Relaxed structures: CS2

Biaxial strain was applied to CS2 in the (010) plane. Positive strain is tensile. The atoms and the rest of the lattice relaxed, so that the only stress is the imposed one.

CS2 (Cmce), +1.5% biaxial strain in the (010) plane, relaxed in HSE06+D3 (VASP) (doubtful: two programs disagree under rVV10):
{"group": "Cmce", "cell": {"a": 6.748, "b": 5.492, "c": 9.697}, "sites": [["C", "4a", 0, 0, 0], ["S", "8f", 0, 0.1902, 0.117]]}

CS2 (Cmce), +1.5% biaxial strain in the (010) plane, relaxed in rVV10 (VASP) (doubtful: two programs disagree under rVV10):
{"group": "Cmce", "cell": {"a": 6.186, "b": 5.252, "c": 9.207}, "sites": [["C", "4a", 0, 0, 0], ["S", "8f", 0, 0.2037, 0.1236]]}

CS2 (Cmce), +1.5% biaxial strain in the (010) plane, relaxed in r2SCAN+D3(BJ) (our DFT code) (doubtful: two programs disagree under rVV10):
{"group": "Cmce", "cell": {"a": 6.254, "b": 5.282, "c": 9.5}, "sites": [["C", "4a", 0, 0, 0], ["S", "8f", 0, 0.1973, 0.1211]]}

CS2 (Cmce), +1.5% biaxial strain in the (010) plane, relaxed in LDA (CP2K) (doubtful: it relaxed to a cell whose proportions differ from the given one's by over 8%):
{"group": "Cmce", "cell": {"a": 5.751, "b": 5.097, "c": 9.102}, "sites": [["C", "4a", 0, 0, 0], ["S", "8f", 0, 0.2002, 0.1287]]}

CS2 (Cmce), +3% biaxial strain in the (010) plane, relaxed in HSE06+D3 (VASP):
{"group": "Cmce", "cell": {"a": 6.848, "b": 5.408, "c": 9.84}, "sites": [["C", "4a", 0, 0, 0], ["S", "8f", 0, 0.1915, 0.1162]]}

CS2 (Cmce), +3% biaxial strain in the (010) plane, relaxed in rVV10 (VASP):
{"group": "Cmce", "cell": {"a": 6.277, "b": 5.174, "c": 9.344}, "sites": [["C", "4a", 0, 0, 0], ["S", "8f", 0, 0.2051, 0.1227]]}

CS2 (Cmce), +3% biaxial strain in the (010) plane, relaxed in r2SCAN+D3(BJ) (our DFT code):
{"group": "Cmce", "cell": {"a": 6.346, "b": 5.207, "c": 9.641}, "sites": [["C", "4a", 0, 0, 0], ["S", "8f", 0, 0.1983, 0.1202]]}

CS2 (Cmce), +4.5% biaxial strain in the (010) plane, relaxed in HSE06+D3 (VASP):
{"group": "Cmce", "cell": {"a": 6.947, "b": 5.317, "c": 9.984}, "sites": [["C", "4a", 0, 0, 0], ["S", "8f", 0, 0.1929, 0.1154]]}

CS2 (Cmce), +4.5% biaxial strain in the (010) plane, relaxed in rVV10 (VASP):
{"group": "Cmce", "cell": {"a": 6.368, "b": 5.099, "c": 9.48}, "sites": [["C", "4a", 0, 0, 0], ["S", "8f", 0, 0.206, 0.122]]}

CS2 (Cmce), +4.5% biaxial strain in the (010) plane, relaxed in r2SCAN+D3(BJ) (our DFT code):
{"group": "Cmce", "cell": {"a": 6.438, "b": 5.134, "c": 9.781}, "sites": [["C", "4a", 0, 0, 0], ["S", "8f", 0, 0.1989, 0.1195]]}

CS2 (Cmce), +4.5% biaxial strain in the (010) plane, relaxed in LDA (CP2K) (doubtful: it relaxed to a cell whose proportions differ from the given one's by over 8%):
{"group": "Cmce", "cell": {"a": 5.921, "b": 4.926, "c": 9.371}, "sites": [["C", "4a", 0, 0, 0], ["S", "8f", 0, 0.2053, 0.1259]]}

CS2 (Cmce), +4.5% biaxial strain in the (010) plane, other dimensions held, relaxed in HSE06+D3 (VASP) (doubtful: two programs disagree under rVV10):
{"group": "Cmce", "cell": {"a": 6.947, "b": 5.574, "c": 9.984}, "sites": [["C", "4a", 0, 0, 0], ["S", "8f", 0, 0.1857, 0.1146]]}

CS2 (Cmce), +4.5% biaxial strain in the (010) plane, other dimensions held, relaxed in rVV10 (VASP) (doubtful: two programs disagree under rVV10):
{"group": "Cmce", "cell": {"a": 6.368, "b": 5.335, "c": 9.48}, "sites": [["C", "4a", 0, 0, 0], ["S", "8f", 0, 0.1975, 0.1218]]}

CS2 (Cmce), +4.5% biaxial strain in the (010) plane, other dimensions held, relaxed in r2SCAN+D3(BJ) (our DFT code) (doubtful: two programs disagree under rVV10):
{"group": "Cmce", "cell": {"a": 6.438, "b": 5.357, "c": 9.781}, "sites": [["C", "4a", 0, 0, 0], ["S", "8f", 0, 0.1919, 0.119]]}

CS2 (Cmce), +4.5% biaxial strain in the (010) plane, other dimensions held, relaxed in LDA (CP2K) (doubtful: it relaxed to a cell whose proportions differ from the given one's by over 8%):
{"group": "Cmce", "cell": {"a": 5.921, "b": 5.19, "c": 9.371}, "sites": [["C", "4a", 0, 0, 0], ["S", "8f", 0, 0.1926, 0.127]]}
